Relaxed structures: Cu2CdTiS4

One point defect at a time was put into Cu2CdTiS4: Ti vacancy; Cd-on-Cu antisite; Ti interstitial. The perfect cell has 32 atoms. Its lattice was held, and the atoms relaxed.

A neutral Ti vacancy in Cu2CdTiS4 (I-42m), 32-atom cell, relaxed in PBEsol:
{"group": "I-4m2", "cell": {"a": 7.689, "c": 21.109}, "sites": [["Cd", "4e", 0, 0, 0.2497], ["Cd", "4f", 0, 0.5, 0.5102], ["Cu", "16j", 0.2396, 0.2492, 0.6213], ["S", "8i", 0, 0.2155, 0.5644], ["S", "8i", 0, 0.2351, 0.0667], ["S", "8i", 0, 0.2687, 0.3181], ["S", "8i", 0, 0.2697, 0.8197], ["Ti", "2a", 0, 0, 0], ["Ti", "2c", 0, 0.5, 0.25], ["Ti", "2d", 0, 0.5, 0.75]]}

A neutral Cd-on-Cu antisite in Cu2CdTiS4 (I-42m), 32-atom cell, spin-polarized, relaxed in PBEsol:
{"group": "I-4", "cell": {"a": 7.689, "c": 21.109}, "sites": [["Cd", "2d", 0, 0.5, 0.75], ["Cd", "8g", 0.2371, 0.259, 0.3782], ["Cu", "2a", 0, 0, 0], ["Cu", "2b", 0, 0, 0.5], ["Cu", "2c", 0, 0.5, 0.25], ["Cu", "4e", 0, 0, 0.2548], ["Cu", "4f", 0, 0.5, 0.5047], ["S", "8g", 0.0127, 0.7718, 0.8135], ["S", "8g", 0.0145, 0.247, 0.5582], ["S", "8g", 0.0216, 0.7474, 0.3071], ["S", "8g", 0.023, 0.254, 0.0537], ["Ti", "8g", 0.2468, 0.7493, 0.3774]]}

A neutral Ti interstitial in Cu2CdTiS4 (I-42m), 32-atom cell, spin-polarized, relaxed in PBEsol:
{"group": "F222", "cell": {"a": 10.874, "b": 10.874, "c": 21.109}, "sites": [["Cd", "8f", 0, 0.2485, 0], ["Cd", "8i", 0.25, 0.0218, 0.75], ["Cu", "8g", 0, 0, 0.1242], ["Cu", "8g", 0, 0, 0.3792], ["Cu", "8h", 0.25, 0.25, 0.1219], ["Cu", "8h", 0.25, 0.25, 0.6232], ["S", "16k", 0.1147, 0.1328, 0.6772], ["S", "16k", 0.1147, 0.1347, 0.1842], ["S", "16k", 0.1327, 0.1154, 0.932], ["S", "16k", 0.1349, 0.1165, 0.4339], ["Ti", "4c", 0.25, 0.25, 0.25], ["Ti", "8e", 0.2476, 0, 0], ["Ti", "8j", 0.011, 0.25, 0.75]]}
